Relaxed structures: SrCaNI

In SrCaNI, every I atom was replaced by Cl or Br. Each began in the structure of SrCaNI, and the atoms and the lattice relaxed within its symmetry.

SrCaNI (P63mc), relaxed in r2SCAN+D4:
{"group": "P6_3mc", "cell": {"a": 3.894, "c": 14.973}, "sites": [["Ca", "2b", "1/3", "2/3", 0.3328], ["I", "2b", "1/3", "2/3", 0.6726], ["N", "2a", 0, 0, 0.4109], ["Sr", "2b", "1/3", "2/3", 0.0002]]}

SrCaNCl (P63mc), relaxed in PBEsol:
{"group": "P6_3mc", "cell": {"a": 3.719, "c": 13.615}, "sites": [["Ca", "2b", "1/3", "2/3", 0.3222], ["Cl", "2b", "1/3", "2/3", 0.6735], ["N", "2a", 0, 0, 0.4102], ["Sr", "2b", "1/3", "2/3", 0.0105]]}

SrCaNCl (P63mc), relaxed in r2SCAN+D4:
{"group": "P6_3mc", "cell": {"a": 3.745, "c": 13.677}, "sites": [["Ca", "2b", "1/3", "2/3", 0.3225], ["Cl", "2b", "1/3", "2/3", 0.6734], ["N", "2a", 0, 0, 0.4101], ["Sr", "2b", "1/3", "2/3", 0.0104]]}

SrCaNBr (P63mc), relaxed in PBEsol:
{"group": "P6_3mc", "cell": {"a": 3.767, "c": 14.143}, "sites": [["Br", "2b", "1/3", "2/3", 0.6731], ["Ca", "2b", "1/3", "2/3", 0.3265], ["N", "2a", 0, 0, 0.4105], ["Sr", "2b", "1/3", "2/3", 0.0063]]}

SrCaNBr (P63mc), relaxed in r2SCAN+D4:
{"group": "P6_3mc", "cell": {"a": 3.798, "c": 14.207}, "sites": [["Br", "2b", "1/3", "2/3", 0.6731], ["Ca", "2b", "1/3", "2/3", 0.3268], ["N", "2a", 0, 0, 0.4104], ["Sr", "2b", "1/3", "2/3", 0.0061]]}

SrCaNBr (P63mc), held on the lattice of SrCaNI, relaxed in r2SCAN:
{"group": "P6_3mc", "cell": {"a": 3.906, "c": 15.032}, "sites": [["Br", "2b", "1/3", "2/3", 0.6719], ["Ca", "2b", "1/3", "2/3", 0.33], ["N", "2a", 0, 0, 0.4111], ["Sr", "2b", "1/3", "2/3", 0.0034]]}

SrCaNBr (P63mc), held on the lattice of SrCaNI, relaxed in PBEsol:
{"group": "P6_3mc", "cell": {"a": 3.854, "c": 14.897}, "sites": [["Br", "2b", "1/3", "2/3", 0.6722], ["Ca", "2b", "1/3", "2/3", 0.3293], ["N", "2a", 0, 0, 0.4112], ["Sr", "2b", "1/3", "2/3", 0.0037]]}

SrCaNBr (P63mc), held on the lattice of SrCaNI, relaxed in r2SCAN+D4:
{"group": "P6_3mc", "cell": {"a": 3.894, "c": 14.973}, "sites": [["Br", "2b", "1/3", "2/3", 0.672], ["Ca", "2b", "1/3", "2/3", 0.3297], ["N", "2a", 0, 0, 0.4111], ["Sr", "2b", "1/3", "2/3", 0.0036]]}
